Relaxed structures: UNi4Al

In UNi4Al, one Al atom in 4 was replaced by In or Tl. All runs used one cell of 24 atoms, in which the atoms and the lattice relaxed.

UNi4Al (F-43m), relaxed in r2SCAN (our DFT code):
{"group": "F-43m", "cell": {"a": 6.816}, "sites": [["Al", "4d", 0.25, 0.25, 0.75], ["Ni", "16e", 0.1236, 0.1236, 0.1236], ["U", "4b", 0, 0, 0.5]]}

UNi4Al (F-43m), relaxed in LDA (our DFT code):
{"group": "F-43m", "cell": {"a": 6.729}, "sites": [["Al", "4d", 0.25, 0.25, 0.75], ["Ni", "16e", 0.1237, 0.1237, 0.1237], ["U", "4b", 0, 0, 0.5]]}

UNi4Al (F-43m), relaxed in r2SCAN+SOC (our DFT code):
{"group": "F-43m", "cell": {"a": 6.819}, "sites": [["Al", "4d", 0.25, 0.25, 0.75], ["Ni", "16e", 0.1237, 0.1237, 0.1237], ["U", "4b", 0, 0, 0.5]]}

UNi4Al (F-43m), relaxed in MS1 (VASP):
{"group": "F-43m", "cell": {"a": 6.77}, "sites": [["Al", "4d", 0.25, 0.25, 0.75], ["Ni", "16e", 0.1238, 0.1238, 0.1238], ["U", "4b", 0, 0, 0.5]]}

UNi4Al (F-43m), relaxed in HSE06 (our DFT code):
{"group": "F-43m", "cell": {"a": 6.794}, "sites": [["Al", "4d", 0.25, 0.25, 0.75], ["Ni", "16e", 0.1238, 0.1238, 0.1238], ["U", "4b", 0, 0, 0.5]]}

In substituting for Al in UNi4Al (F-43m), 1 in 4, relaxed in r2SCAN (our DFT code):
{"group": "P-43m", "cell": {"a": 6.852}, "sites": [["Al", "3d", 0, 0, 0.5], ["In", "1b", 0.5, 0.5, 0.5], ["Ni", "4e", 0.1259, 0.1259, 0.8741], ["Ni", "12i", 0.1224, 0.3716, 0.6284], ["U", "4e", 0.2462, 0.2462, 0.2462]]}

In substituting for Al in UNi4Al (F-43m), 1 in 4, relaxed in PBEsol (our DFT code):
{"group": "P-43m", "cell": {"a": 6.825}, "sites": [["Al", "3d", 0, 0, 0.5], ["In", "1b", 0.5, 0.5, 0.5], ["Ni", "4e", 0.1258, 0.1258, 0.8742], ["Ni", "12i", 0.1225, 0.3719, 0.6281], ["U", "4e", 0.2464, 0.2464, 0.2464]]}

In substituting for Al in UNi4Al (F-43m), 1 in 4, relaxed in LDA (our DFT code):
{"group": "P-43m", "cell": {"a": 6.761}, "sites": [["Al", "3d", 0, 0, 0.5], ["In", "1b", 0.5, 0.5, 0.5], ["Ni", "4e", 0.1259, 0.1259, 0.8741], ["Ni", "12i", 0.1225, 0.3718, 0.6282], ["U", "4e", 0.2464, 0.2464, 0.2464]]}

In substituting for Al in UNi4Al (F-43m), 1 in 4, relaxed in r2SCAN+SOC (our DFT code):
{"group": "P-43m", "cell": {"a": 6.855}, "sites": [["Al", "3d", 0, 0, 0.5], ["In", "1b", 0.5, 0.5, 0.5], ["Ni", "4e", 0.1259, 0.1259, 0.8741], ["Ni", "12i", 0.1225, 0.3719, 0.6281], ["U", "4e", 0.2462, 0.2462, 0.2462]]}

In substituting for Al in UNi4Al (F-43m), 1 in 4, relaxed in MS1 (VASP):
{"group": "P-43m", "cell": {"a": 6.803}, "sites": [["Al", "3d", 0, 0, 0.5], ["In", "1b", 0.5, 0.5, 0.5], ["Ni", "4e", 0.1254, 0.1254, 0.8746], ["Ni", "12i", 0.1217, 0.3713, 0.6287], ["U", "4e", 0.2463, 0.2463, 0.2463]]}

In substituting for Al in UNi4Al (F-43m), 1 in 4, relaxed in HSE06 (our DFT code):
{"group": "P-43m", "cell": {"a": 6.829}, "sites": [["Al", "3d", 0, 0, 0.5], ["In", "1b", 0.5, 0.5, 0.5], ["Ni", "4e", 0.1256, 0.1256, 0.8744], ["Ni", "12i", 0.1222, 0.3717, 0.6283], ["U", "4e", 0.246, 0.246, 0.246]]}

Tl substituting for Al in UNi4Al (F-43m), 1 in 4, relaxed in r2SCAN (our DFT code):
{"group": "P-43m", "cell": {"a": 6.863}, "sites": [["Al", "3d", 0, 0, 0.5], ["Ni", "4e", 0.1255, 0.1255, 0.8745], ["Ni", "12i", 0.1197, 0.3702, 0.6298], ["Tl", "1b", 0.5, 0.5, 0.5], ["U", "4e", 0.2461, 0.2461, 0.2461]]}

Tl substituting for Al in UNi4Al (F-43m), 1 in 4, relaxed in PBEsol (our DFT code):
{"group": "P-43m", "cell": {"a": 6.836}, "sites": [["Al", "3d", 0, 0, 0.5], ["Ni", "4e", 0.1254, 0.1254, 0.8746], ["Ni", "12i", 0.1201, 0.3705, 0.6295], ["Tl", "1b", 0.5, 0.5, 0.5], ["U", "4e", 0.2463, 0.2463, 0.2463]]}

Tl substituting for Al in UNi4Al (F-43m), 1 in 4, relaxed in LDA (our DFT code):
{"group": "P-43m", "cell": {"a": 6.772}, "sites": [["Al", "3d", 0, 0, 0.5], ["Ni", "4e", 0.1255, 0.1255, 0.8745], ["Ni", "12i", 0.1201, 0.3705, 0.6295], ["Tl", "1b", 0.5, 0.5, 0.5], ["U", "4e", 0.2463, 0.2463, 0.2463]]}

Tl substituting for Al in UNi4Al (F-43m), 1 in 4, relaxed in r2SCAN+SOC (our DFT code):
{"group": "P-43m", "cell": {"a": 6.866}, "sites": [["Al", "3d", 0, 0, 0.5], ["Ni", "4e", 0.1255, 0.1255, 0.8745], ["Ni", "12i", 0.1199, 0.3704, 0.6296], ["Tl", "1b", 0.5, 0.5, 0.5], ["U", "4e", 0.2461, 0.2461, 0.2461]]}

Tl substituting for Al in UNi4Al (F-43m), 1 in 4, relaxed in MS1 (VASP):
{"group": "P-43m", "cell": {"a": 6.812}, "sites": [["Al", "3d", 0, 0, 0.5], ["Ni", "4e", 0.1252, 0.1252, 0.8748], ["Ni", "12i", 0.1198, 0.3703, 0.6297], ["Tl", "1b", 0.5, 0.5, 0.5], ["U", "4e", 0.2462, 0.2462, 0.2462]]}

Tl substituting for Al in UNi4Al (F-43m), 1 in 4, relaxed in HSE06 (our DFT code):
{"group": "P-43m", "cell": {"a": 6.839}, "sites": [["Al", "3d", 0, 0, 0.5], ["Ni", "4e", 0.1252, 0.1252, 0.8748], ["Ni", "12i", 0.1197, 0.3703, 0.6297], ["Tl", "1b", 0.5, 0.5, 0.5], ["U", "4e", 0.2459, 0.2459, 0.2459]]}
